Relaxed structures: SiGeO4

In SiGeO4, every Ge atom was replaced by Ti, V, Sn or W. Each began in the structure of SiGeO4, and the atoms and the lattice relaxed within its symmetry.

SnSiO4 (I41md), held on the lattice of SiGeO4, relaxed in PBEsol:
{"group": "I4_1md", "cell": {"a": 6.099, "c": 5.568}, "sites": [["O", "8b", 0, 0.1897, 0.0302], ["O", "8b", 0, 0.2, 0.4719], ["Si", "4a", 0, 0, 0.248], ["Sn", "4a", 0, 0, 0.7478]]}
